Relaxed structures: Zn3CdSSeTe2

In Zn3CdSSeTe2, every Zn atom was replaced by Mg, Hg or Pb. Each began in the structure of Zn3CdSSeTe2, and the atoms and the lattice relaxed within its symmetry.

Zn3CdSSeTe2 (Cm), relaxed in r2SCAN (our DFT code):
{"group": "Cm", "cell": {"a": 8.453, "b": 8.392, "c": 7.239, "beta": 125.49}, "sites": [["Cd", "2a", 0.1449, 0, 0.7746], ["S", "2a", 0.0192, 0.5, 0.0103], ["Se", "2a", 0.4907, 0.5, 0.0098], ["Te", "4b", 0.4935, 0.2375, 0.4879], ["Zn", "2a", 0.1303, 0.5, 0.7771], ["Zn", "4b", 0.1139, 0.259, 0.2263]]}

Zn3CdSSeTe2 (Cm), relaxed in vdW-DF2 (VASP):
{"group": "Cm", "cell": {"a": 8.766, "b": 8.731, "c": 7.525, "beta": 125.4}, "sites": [["Cd", "2a", 0.3576, 0.5, 0.2296], ["S", "2a", 0.4818, 0, 0.9904], ["Se", "2a", 0.0086, 0, 0.9904], ["Te", "4b", 0.006, 0.2627, 0.5114], ["Zn", "2a", 0.3698, 0, 0.2226], ["Zn", "4b", 0.3851, 0.2402, 0.7721]]}

Zn3CdSSeTe2 (Cm), relaxed in r2SCAN0+SOC (our DFT code):
{"group": "Cm", "cell": {"a": 8.437, "b": 8.375, "c": 7.232, "beta": 125.44}, "sites": [["Cd", "2a", 0.1445, 0, 0.774], ["S", "2a", 0.018, 0.5, 0.0098], ["Se", "2a", 0.4913, 0.5, 0.0093], ["Te", "4b", 0.4938, 0.238, 0.4885], ["Zn", "2a", 0.1307, 0.5, 0.7773], ["Zn", "4b", 0.1139, 0.2587, 0.2263]]}

Zn3CdSSeTe2 (Cm), relaxed in LDA (CP2K):
{"group": "Cm", "cell": {"a": 8.323, "b": 8.267, "c": 7.136, "beta": 125.46}, "sites": [["Cd", "2a", 0.1432, 0, 0.7734], ["S", "2a", 0.0193, 0.5, 0.0106], ["Se", "2a", 0.4913, 0.5, 0.0108], ["Te", "4b", 0.4938, 0.2368, 0.4878], ["Zn", "2a", 0.1306, 0.5, 0.7783], ["Zn", "4b", 0.114, 0.2595, 0.2257]]}

Mg3CdSSeTe2 (Cm), relaxed in PBEsol (our DFT code):
{"group": "Cm", "cell": {"a": 8.698, "b": 8.706, "c": 7.489, "beta": 125.45}, "sites": [["Cd", "2a", 0.3735, 0, 0.2333], ["Mg", "2a", 0.3491, 0.5, 0.2144], ["Mg", "4b", 0.3898, 0.2412, 0.7794], ["S", "2a", 0.0005, 0.5, 0.9954], ["Se", "2a", 0.4949, 0.5, 0.9939], ["Te", "4b", 0.0012, 0.2436, 0.5021]]}

Mg3CdSSeTe2 (Cm), relaxed in vdW-DF2 (VASP):
{"group": "Cm", "cell": {"a": 8.96, "b": 8.902, "c": 7.713, "beta": 125.42}, "sites": [["Cd", "2a", 0.1372, 0, 0.7625], ["Mg", "2a", 0.1348, 0.5, 0.7871], ["Mg", "4b", 0.1119, 0.2598, 0.2222], ["S", "2a", 0.0138, 0.5, 0.0094], ["Se", "2a", 0.4969, 0.5, 0.0099], ["Te", "4b", 0.4968, 0.2385, 0.4934]]}

Mg3CdSSeTe2 (Cm), relaxed in HSE06 (our DFT code):
{"group": "Cm", "cell": {"a": 8.748, "b": 8.735, "c": 7.539, "beta": 125.46}, "sites": [["Cd", "2a", 0.1401, 0, 0.7669], ["Mg", "2a", 0.1342, 0.5, 0.7846], ["Mg", "4b", 0.1111, 0.2588, 0.2214], ["S", "2a", 0.0074, 0.5, 0.0057], ["Se", "2a", 0.4994, 0.5, 0.0065], ["Te", "4b", 0.4984, 0.2429, 0.4967]]}

Mg3CdSSeTe2 (Cm), relaxed in r2SCAN0+SOC (our DFT code):
{"group": "Cm", "cell": {"a": 8.717, "b": 8.703, "c": 7.506, "beta": 125.47}, "sites": [["Cd", "2a", 0.1404, 0, 0.7674], ["Mg", "2a", 0.1344, 0.5, 0.7846], ["Mg", "4b", 0.1109, 0.2586, 0.2212], ["S", "2a", 0.0073, 0.5, 0.0056], ["Se", "2a", 0.4993, 0.5, 0.0063], ["Te", "4b", 0.4984, 0.2431, 0.4968]]}

CdHg3SSeTe2 (Cm), relaxed in r2SCAN (our DFT code):
{"group": "Cm", "cell": {"a": 8.942, "b": 8.933, "c": 7.709, "beta": 125.42}, "sites": [["Cd", "2a", 0.3643, 0, 0.2147], ["Hg", "2a", 0.3599, 0.5, 0.241], ["Hg", "4b", 0.3871, 0.2436, 0.7713], ["S", "2a", 0.0006, 0.5, 0.0004], ["Se", "2a", 0.4994, 0.5, 0.0027], ["Te", "4b", 0.0008, 0.2548, 0.4993]]}

CdHg3SSeTe2 (Cm), relaxed in PBEsol (our DFT code):
{"group": "Cm", "cell": {"a": 8.851, "b": 8.841, "c": 7.646, "beta": 125.35}, "sites": [["Cd", "2a", 0.1496, 0, 0.7835], ["Hg", "2a", 0.1217, 0.5, 0.7613], ["Hg", "4b", 0.1146, 0.257, 0.2284], ["S", "2a", 0.0007, 0.5, 0.9994], ["Se", "2a", 0.4974, 0.5, 0.9977], ["Te", "4b", 0.0007, 0.2455, 0.5007]]}

CdHg3SSeTe2 (Cm), relaxed in vdW-DF2 (VASP):
{"group": "Cm", "cell": {"a": 9.346, "b": 9.338, "c": 8.058, "beta": 125.3}, "sites": [["Cd", "2a", 0.361, 0, 0.2093], ["Hg", "2a", 0.357, 0.5, 0.2493], ["Hg", "4b", 0.39, 0.2465, 0.7708], ["S", "2a", 0.4971, 0, 0.999], ["Se", "2a", 0.001, 0, 0.0069], ["Te", "4b", 0.0019, 0.2582, 0.4969]]}

CdHg3SSeTe2 (Cm), relaxed in HSE06 (our DFT code):
{"group": "Cm", "cell": {"a": 8.964, "b": 8.929, "c": 7.678, "beta": 125.67}, "sites": [["Cd", "2a", 0.3639, 0, 0.2136], ["Hg", "2a", 0.3611, 0.5, 0.2458], ["Hg", "4b", 0.3863, 0.2444, 0.7695], ["S", "2a", 0.001, 0.5, 0.9993], ["Se", "2a", 0.499, 0.5, 0.0031], ["Te", "4b", 0.0012, 0.2553, 0.4995]]}

CdHg3SSeTe2 (Cm), relaxed in r2SCAN0+SOC (our DFT code):
{"group": "Cm", "cell": {"a": 8.887, "b": 8.859, "c": 7.605, "beta": 125.68}, "sites": [["Cd", "2a", 0.363, 0, 0.2133], ["Hg", "2a", 0.3611, 0.5, 0.2451], ["Hg", "4b", 0.3865, 0.2438, 0.7696], ["S", "2a", 0.0017, 0.5, 0.9996], ["Se", "2a", 0.4975, 0.5, 0.0022], ["Te", "4b", 0.0018, 0.2547, 0.5004]]}

CdPb3SSeTe2 (Cm), relaxed in PBEsol (our DFT code):
{"group": "Cm", "cell": {"a": 8.973, "b": 11.853, "c": 6.383, "beta": 134.55}, "sites": [["Cd", "2a", 0.356, 0, 0.2044], ["Pb", "2a", 0.394, 0.5, 0.3536], ["Pb", "4b", 0.4539, 0.2459, 0.9027], ["S", "2a", 0.4691, 0, 0.9318], ["Se", "2a", 0.4461, 0.5, 0.8641], ["Te", "4b", 0.4636, 0.2278, 0.4203]]}

CdPb3SSeTe2 (Cm), relaxed in vdW-DF2 (VASP):
{"group": "Cm", "cell": {"a": 9.524, "b": 12.44, "c": 6.758, "beta": 134.43}, "sites": [["Cd", "2a", 0.361, 0, 0.2148], ["Pb", "2a", 0.3873, 0.5, 0.3549], ["Pb", "4b", 0.4419, 0.2449, 0.8811], ["S", "2a", 0.4758, 0, 0.9496], ["Se", "2a", 0.4583, 0.5, 0.8682], ["Te", "4b", 0.4669, 0.2286, 0.4251]]}

CdPb3SSeTe2 (Cm), relaxed in HSE06 (our DFT code):
{"group": "Cm", "cell": {"a": 9.192, "b": 11.978, "c": 6.519, "beta": 134.76}, "sites": [["Cd", "2a", 0.3487, 0.5, 0.2075], ["Pb", "2a", 0.4686, 0, 0.358], ["Pb", "4b", 0.4429, 0.2456, 0.8911], ["S", "2a", 0.4732, 0, 0.9485], ["Se", "2a", 0.4035, 0.5, 0.8573], ["Te", "4b", 0.46, 0.2727, 0.4233]]}

CdPb3SSeTe2 (Cm), relaxed in r2SCAN0+SOC (our DFT code):
{"group": "Cm", "cell": {"a": 9.173, "b": 11.935, "c": 6.494, "beta": 134.49}, "sites": [["Cd", "2a", 0.3495, 0.5, 0.212], ["Pb", "2a", 0.4645, 0, 0.353], ["Pb", "4b", 0.439, 0.2461, 0.8816], ["S", "2a", 0.4763, 0, 0.9536], ["Se", "2a", 0.3893, 0.5, 0.8444], ["Te", "4b", 0.4712, 0.2747, 0.4369]]}

CdPb3SSeTe2 (Cm), relaxed in LDA (CP2K):
{"group": "Cm", "cell": {"a": 8.839, "b": 11.725, "c": 6.283, "beta": 134.51}, "sites": [["Cd", "2a", 0.3595, 0, 0.2152], ["Pb", "2a", 0.3925, 0.5, 0.3528], ["Pb", "4b", 0.4519, 0.246, 0.8975], ["S", "2a", 0.4692, 0, 0.9295], ["Se", "2a", 0.4433, 0.5, 0.8628], ["Te", "4b", 0.4659, 0.2297, 0.4224]]}
